Computed properties of Nb3Ru2Al7 (Fmmm)

This crystal was built from Nb3Ni2Al7 (Fmmm; itself made from NbAl3 by substitution) by replacing Ni by Ru.

VASP relaxed the cell in PBEsol, with PBE PAW potentials (Al, Nb_sv, Ru_pv), a 450 eV cutoff, Gaussian smearing of 0.1 eV. A copy was also relaxed with the machine-learned potential PET-OMat-S.

Computing times, on virtual CPUs of a shared server
Method | k-points | One run
PBEsol (VASP) | 7×7×7 | 3.3 min on 2 CPUs
r2SCAN+rVV10 (VASP) | 7×7×7 | 17 min on 4 CPUs
PET-OMat-S | n/a | under 1 s on 1 CPU
One run is the wall time to compute the 12-atom cell from scratch, at fixed geometry with those k-points, plus any analysis of its bands, orbitals and charges, which differs between methods.

The density of states is a broadened average over interpolated bands, and can be 20% or more from the value at the Fermi level itself.

data_Nb3Ru2Al7
_symmetry_space_group_name_H-M 'Fmmm'
_symmetry_Int_Tables_number 69
_cell_length_a 5.461
_cell_length_b 8.148
_cell_length_c 16.495
_cell_angle_alpha 90
_cell_angle_beta 90
_cell_angle_gamma 90
loop_
_atom_site_label
_atom_site_fract_x
_atom_site_fract_y
_atom_site_fract_z
Al1 0.25 0.25 0.085
Al2 0 0 0
Al3 0.25 0.25 0.25
Ru1 0 0 0.3363
Nb1 0 0 0.1663
Nb2 0 0 0.5

At 0 K, PET-OMat-S finds no imaginary vibration in a supercell of 48 atoms.

Method | Formation energy (eV/atom) | Volume per atom (Å³) | Bulk modulus (GPa) | Density of states within 0.4 eV of E_F (states/eV per atom)
PBEsol | −0.245 | 15.29 | n/a | 0.69
PET-OMat-S | −0.255 | 15.81 | 154 | n/a

It has no band gap in PBEsol, and the states at the Fermi level are mainly Nb d and Ru d.